Crystal record: CoMo3 (Immm)

This crystal was derived from WMo3 (C2/m; itself made from Mo by substitution) by replacing W by Co.

Method
Structure relaxed by PBEsol in the program VASP. Also run on that structure: PBE (GPAW). Relaxed separately: the machine-learned potential SevenNet-l3i5.

Computing times, on virtual CPUs of a shared server
Method | k-points | One run
PBEsol (VASP) | 12×12×12 | not given
PBE (GPAW) | 12×12×12 | 8.6 min on 8 CPUs
SevenNet-l3i5 | n/a | under 1 s on 1 CPU
One run is the wall time to compute the 4-atom cell from scratch, at fixed geometry with those k-points, plus any analysis of its bands, orbitals and charges, which differs between methods.

A machine-learned potential finds that this structure, once disturbed, distorts and gains at least 7 meV per atom. The plasma energy is the unscreened one, from the bands' slopes on the Fermi surface, which was sampled on a fine grid of its own, and not on the k-mesh. It is not the plasmon's energy, which is shifted by transitions between bands. Among metals that have been measured, Drude fits to optical data mostly come within 10% of such values for simple and noble metals. They are up to about 40% lower for transition metals and their compounds, and lower still for strongly correlated ones. The mean over directions is a root mean square. Bulk CoMo3 was computed with parallel spins. At its relaxed geometry under PBEsol, the lower of two antiparallel starts ends about 20 meV per magnetic atom lower, so the moment, gap and stability given are not the ground state's.

Structure
Orthorhombic, Immm (No. 71), with a = 3.154 Å, b = 4.291 Å, c = 8.401 Å
Mo 4i (0, 0, 0.244), 2b (1/2, 0, 0)
Co 2d (0, 1/2, 0)

Properties
Formation energy (eV/atom): PBEsol gives 0.178, SevenNet-l3i5 gives 0.117
Spin moment per atom (μB): PBEsol gives 0.29, PBE gives 0.00
Volume per atom (Å³): PBEsol gives 14.21, SevenNet-l3i5 gives 14.68
Drude plasma energy (mean over directions), in eV: PBEsol gives 5.67

It has no band gap in PBEsol, and the states at the Fermi level are mainly Mo d and Co d.

Stability
At 0 K, SevenNet-l3i5 finds it unstable, with imaginary vibration in a supercell of 64 atoms (down to 31i cm⁻¹). In PBEsol it is unstable against its elements.